Relaxed structures: CuInTe2

In CuInTe2, one In atom in 8 was replaced by Cr or As. All runs used one cell of 32 atoms, in which the atoms and the lattice relaxed.

Cr substituting for In in CuInTe2 (I-42d), 1 in 8, spin-polarized, relaxed in r2SCAN (VASP):
{"group": "I-4", "cell": {"a": 8.815, "c": 24.646}, "sites": [["Cr", "2a", 0, 0, 0], ["Cu", "4e", 0, 0, 0.251], ["Cu", "4f", 0, 0.5, 0.5006], ["Cu", "8g", 0.2458, 0.2497, 0.8761], ["In", "2b", 0, 0, 0.5], ["In", "2c", 0, 0.5, 0.25], ["In", "2d", 0, 0.5, 0.75], ["In", "8g", 0.2428, 0.7502, 0.8773], ["Te", "8g", 0.0162, 0.7682, 0.1873], ["Te", "8g", 0.0162, 0.267, 0.4372], ["Te", "8g", 0.0165, 0.7653, 0.6863], ["Te", "8g", 0.0191, 0.2584, 0.9422]]}

Cr substituting for In in CuInTe2 (I-42d), 1 in 8, spin-polarized, relaxed in PBEsol (VASP):
{"group": "I-4", "cell": {"a": 8.738, "c": 24.414}, "sites": [["Cr", "2a", 0, 0, 0], ["Cu", "4e", 0, 0, 0.252], ["Cu", "4f", 0, 0.5, 0.5008], ["Cu", "8g", 0.2451, 0.2485, 0.8763], ["In", "2b", 0, 0, 0.5], ["In", "2c", 0, 0.5, 0.25], ["In", "2d", 0, 0.5, 0.75], ["In", "8g", 0.2425, 0.7512, 0.8775], ["Te", "8g", 0.0178, 0.7705, 0.1876], ["Te", "8g", 0.0179, 0.269, 0.4372], ["Te", "8g", 0.0181, 0.766, 0.6856], ["Te", "8g", 0.0207, 0.2554, 0.9433]]}

As substituting for In in CuInTe2 (I-42d), 1 in 8, relaxed in r2SCAN (VASP):
{"group": "I-4", "cell": {"a": 8.827, "c": 24.872}, "sites": [["As", "2a", 0, 0, 0], ["Cu", "4e", 0, 0, 0.2501], ["Cu", "4f", 0, 0.5, 0.0003], ["Cu", "8g", 0.249, 0.2504, 0.875], ["In", "2b", 0, 0, 0.5], ["In", "2c", 0, 0.5, 0.25], ["In", "2d", 0, 0.5, 0.75], ["In", "8g", 0.2481, 0.7503, 0.8755], ["Te", "8g", 0.0161, 0.7664, 0.6873], ["Te", "8g", 0.0165, 0.2663, 0.4373], ["Te", "8g", 0.0166, 0.7671, 0.1875], ["Te", "8g", 0.0182, 0.2687, 0.938]]}

As substituting for In in CuInTe2 (I-42d), 1 in 8, relaxed in PBEsol (VASP):
{"group": "I-4", "cell": {"a": 8.759, "c": 24.653}, "sites": [["As", "2a", 0, 0, 0], ["Cu", "4e", 0, 0, 0.2504], ["Cu", "4f", 0, 0.5, 0.0007], ["Cu", "8g", 0.249, 0.25, 0.875], ["In", "2b", 0, 0, 0.5], ["In", "2c", 0, 0.5, 0.25], ["In", "2d", 0, 0.5, 0.75], ["In", "8g", 0.2477, 0.7504, 0.8756], ["Te", "8g", 0.0177, 0.7677, 0.6872], ["Te", "8g", 0.018, 0.2677, 0.4371], ["Te", "8g", 0.0181, 0.7689, 0.1876], ["Te", "8g", 0.0197, 0.27, 0.9383]]}
